Relaxed structures: Ta2N

In Ta2N, one Ta atom in 18 was replaced by Sc, Ag or Cd. All runs used one cell of 27 atoms, in which the atoms and the lattice relaxed.

Ta2N (P-31m), relaxed in r2SCAN+rVV10:
{"group": "P-31m", "cell": {"a": 5.279, "c": 4.919}, "sites": [["N", "1a", 0, 0, 0], ["N", "2d", "1/3", "2/3", 0.5], ["Ta", "6k", 0, 0.333, 0.2467]]}

Sc substituting for Ta in Ta2N (P-31m), 1 in 18, relaxed in r2SCAN:
27
Lattice="-2.6442 -4.5964 4.9325 5.2962 0 4.9366 -2.6442 4.5964 4.9325" pbc="T T T"
Ta -1.767 -3.068 3.715
Ta -1.751 0 3.723
Ta 3.515 0 3.682
Ta -1.767 3.068 3.715
Ta 0.893 -1.561 3.754
Ta 0.893 1.561 3.754
N 0.009 0 4.944
N 5.258 0 4.907
Ta -0.877 -1.51 6.183
Ta 1.77 0 6.169
Ta -0.877 1.51 6.183
N 0.001 -3.039 7.412
N -2.656 -1.545 7.396
N 2.668 -1.534 7.408
N -2.656 1.545 7.396
N 2.668 1.534 7.408
N 0.001 3.039 7.412
Ta 0.899 -1.527 8.647
Ta -1.741 0 8.614
Ta 0.899 1.527 8.647
N 0.014 0 9.862
Ta 1.755 -3.053 11.056
Ta -0.88 -1.539 11.076
Sc -3.521 0 11.081
Ta 1.771 0 11.081
Ta -0.88 1.539 11.076
Ta 1.755 3.053 11.056

Sc substituting for Ta in Ta2N (P-31m), 1 in 18, relaxed in PBEsol:
27
Lattice="-2.6296 -4.5697 4.9122 5.2696 0 4.9178 -2.6296 4.5697 4.9122" pbc="T T T"
Ta -1.759 -3.052 3.697
Ta 0.889 -1.55 3.73
Ta -1.741 0 3.702
Ta 3.496 0 3.669
Ta 0.889 1.55 3.73
Ta -1.759 3.052 3.697
N 0.011 0 4.918
N 5.234 0 4.893
Ta 1.762 0 6.143
Ta -0.871 -1.504 6.156
Ta -0.871 1.504 6.156
N 0.003 -3.023 7.38
N -2.639 -1.534 7.367
N 2.653 -1.524 7.379
N -2.639 1.534 7.367
N 2.653 1.524 7.379
N 0.003 3.023 7.38
Ta 0.895 -1.519 8.614
Ta -1.73 0 8.58
Ta 0.895 1.519 8.614
N 0.012 0 9.825
Ta 1.75 -3.037 11.019
Ta -0.872 -1.531 11.037
Sc -3.5 0 11.037
Ta 1.762 0 11.042
Ta -0.872 1.531 11.037
Ta 1.75 3.037 11.019

Sc substituting for Ta in Ta2N (P-31m), 1 in 18, relaxed in r2SCAN+rVV10:
27
Lattice="-2.6385 -4.5859 4.9196 5.2838 0 4.9233 -2.6385 4.5859 4.9196" pbc="T T T"
Ta -1.763 -3.061 3.707
Ta 0.891 -1.558 3.744
Ta -1.748 0 3.713
Ta 3.506 0 3.673
Ta 0.891 1.558 3.744
Ta -1.763 3.061 3.707
N 0.009 0 4.93
N 5.247 0 4.895
Ta -0.875 -1.508 6.166
Ta 1.766 0 6.152
Ta -0.875 1.508 6.166
N 0.001 -3.033 7.392
N -2.651 -1.542 7.377
N 2.661 -1.531 7.388
N -2.651 1.542 7.377
N 2.661 1.531 7.388
N 0.001 3.033 7.392
Ta 0.896 -1.524 8.625
Ta -1.738 0 8.591
Ta 0.896 1.524 8.625
N 0.012 0 9.836
Ta 1.75 -3.046 11.027
Ta -0.879 -1.536 11.046
Ta -0.879 1.536 11.046
Ta 1.75 3.046 11.027
Sc -3.514 0 11.052
Ta 1.767 0 11.051

Ag substituting for Ta in Ta2N (P-31m), 1 in 18, relaxed in r2SCAN:
27
Lattice="-2.6263 -4.6254 4.9245 5.2922 0 4.9457 -2.6263 4.6254 4.9245" pbc="T T T"
Ta 3.454 0 3.602
Ta -1.76 -3.097 3.724
Ta -1.698 0 3.694
Ta -1.76 3.097 3.724
Ta 0.919 -1.567 3.754
Ta 0.919 1.567 3.754
N 5.107 0 4.818
N 0.019 0 4.961
Ta -0.874 -1.558 6.151
Ta 1.766 0 6.187
Ta -0.874 1.558 6.151
N -2.63 -1.58 7.382
N 2.673 -1.544 7.418
N 2.673 1.544 7.418
N -2.63 1.58 7.382
N 0.03 -2.943 7.473
N 0.03 2.943 7.473
Ta -1.663 0 8.561
Ta 0.941 -1.513 8.713
Ta 0.941 1.513 8.713
N -0.009 0 9.93
Ag -3.342 0 10.829
Ta 1.785 -3.105 11.047
Ta 1.785 3.105 11.047
Ta -0.881 -1.563 11.124
Ta 1.767 0 11.125
Ta -0.881 1.563 11.124

Ag substituting for Ta in Ta2N (P-31m), 1 in 18, relaxed in PBEsol:
27
Lattice="-2.6121 -4.5904 4.9044 5.277 0 4.9327 -2.6121 4.5904 4.9044" pbc="T T T"
Ta 3.441 0 3.608
Ta -1.753 -3.073 3.708
Ta 0.915 -1.552 3.73
Ta -1.692 0 3.68
Ta 0.915 1.552 3.73
Ta -1.753 3.073 3.708
N 5.101 0 4.816
N 0.025 0 4.939
Ta -0.859 -1.547 6.131
Ta -0.859 1.547 6.131
Ta 1.766 0 6.164
N 0.037 -2.934 7.441
N -2.615 -1.559 7.355
N 2.671 -1.532 7.393
N 2.671 1.532 7.393
N -2.615 1.559 7.355
N 0.037 2.934 7.441
Ta -1.661 0 8.534
Ta 0.945 -1.5 8.674
Ta 0.945 1.5 8.674
N 0.003 0 9.887
Ag -3.33 0 10.794
Ta 1.794 -3.08 11.019
Ta 1.794 3.08 11.019
Ta -0.865 -1.55 11.082
Ta 1.774 0 11.084
Ta -0.865 1.55 11.082

Ag substituting for Ta in Ta2N (P-31m), 1 in 18, relaxed in r2SCAN+rVV10:
27
Lattice="-2.6208 -4.6138 4.9139 5.2793 0 4.934 -2.6208 4.6138 4.9139" pbc="T T T"
Ta 3.446 0 3.596
Ta -1.756 -3.089 3.717
Ta 0.916 -1.562 3.745
Ta -1.695 0 3.687
Ta 0.916 1.562 3.745
Ta -1.756 3.089 3.717
N 5.098 0 4.809
N 0.019 0 4.95
Ta -0.873 -1.554 6.136
Ta -0.873 1.554 6.136
Ta 1.761 0 6.172
N -2.625 -1.575 7.365
N 2.666 -1.54 7.401
N 2.666 1.54 7.401
N -2.625 1.575 7.365
N 0.028 -2.938 7.455
N 0.028 2.938 7.455
Ta -1.662 0 8.544
Ta 0.937 -1.51 8.693
Ta 0.937 1.51 8.693
N -0.011 0 9.907
Ag -3.338 0 10.809
Ta 1.781 -3.098 11.023
Ta 1.781 3.098 11.023
Ta -0.88 -1.559 11.097
Ta 1.762 0 11.099
Ta -0.88 1.559 11.097

Cd substituting for Ta in Ta2N (P-31m), 1 in 18, relaxed in r2SCAN:
27
Lattice="-2.6228 -4.6272 4.9172 5.3259 0 4.9601 -2.6228 4.6272 4.9172" pbc="T T T"
Ta 3.497 0 3.618
Ta -1.759 -3.089 3.707
Ta -1.697 0 3.698
Ta -1.759 3.089 3.707
Ta 0.931 -1.569 3.755
Ta 0.931 1.569 3.755
N 5.14 0 4.818
N 0.039 0 4.952
Ta -0.851 -1.531 6.166
Ta 1.795 0 6.185
Ta -0.851 1.531 6.166
N -2.622 -1.573 7.376
N 2.71 -1.541 7.419
N 2.71 1.541 7.419
N -2.622 1.573 7.376
N 0.062 -2.941 7.47
N 0.062 2.941 7.47
Ta -1.66 0 8.576
Ta 0.968 -1.512 8.701
Ta 0.968 1.512 8.701
N 0.035 0 9.917
Cd -3.41 0 10.906
Ta 1.817 -3.097 11.045
Ta 1.817 3.097 11.045
Ta -0.844 -1.564 11.109
Ta 1.809 0 11.118
Ta -0.844 1.564 11.109

Cd substituting for Ta in Ta2N (P-31m), 1 in 18, relaxed in PBEsol:
27
Lattice="-2.6086 -4.5953 4.8964 5.3068 0 4.9443 -2.6086 4.5953 4.8964" pbc="T T T"
Ta 3.476 0 3.618
Ta -1.753 -3.068 3.69
Ta 0.925 -1.556 3.73
Ta -1.69 0 3.678
Ta 0.925 1.556 3.73
Ta -1.753 3.068 3.69
N 5.124 0 4.812
N 0.043 0 4.926
Ta -0.839 -1.52 6.143
Ta -0.839 1.52 6.143
Ta 1.794 0 6.159
N -2.607 -1.555 7.349
N -2.607 1.555 7.349
N 0.068 -2.929 7.438
N 2.703 -1.53 7.393
N 2.703 1.53 7.393
N 0.068 2.929 7.438
Ta -1.655 0 8.546
Ta 0.969 -1.499 8.663
Ta 0.969 1.499 8.663
N 0.042 0 9.876
Cd -3.388 0 10.86
Ta 1.823 -3.075 11.014
Ta 1.823 3.075 11.014
Ta -0.83 -1.554 11.067
Ta 1.811 0 11.077
Ta -0.83 1.554 11.067

Cd substituting for Ta in Ta2N (P-31m), 1 in 18, relaxed in r2SCAN+rVV10:
27
Lattice="-2.6174 -4.6153 4.9049 5.3111 0 4.9456 -2.6174 4.6153 4.9049" pbc="T T T"
Ta 3.486 0 3.609
Ta -1.755 -3.08 3.7
Ta 0.927 -1.565 3.745
Ta -1.695 0 3.689
Ta 0.927 1.565 3.745
Ta -1.755 3.08 3.7
N 5.128 0 4.807
N 0.038 0 4.938
Ta -0.85 -1.528 6.148
Ta -0.85 1.528 6.148
Ta 1.789 0 6.168
N 0.059 -2.935 7.448
N -2.618 -1.569 7.357
N 2.701 -1.538 7.399
N 2.701 1.538 7.399
N -2.618 1.569 7.357
N 0.059 2.935 7.448
Ta -1.66 0 8.556
Ta 0.963 -1.508 8.678
Ta 0.963 1.508 8.678
N 0.032 0 9.89
Cd -3.405 0 10.881
Ta 1.81 -3.089 11.016
Ta 1.81 3.089 11.016
Ta -0.845 -1.56 11.079
Ta 1.802 0 11.087
Ta -0.845 1.56 11.079
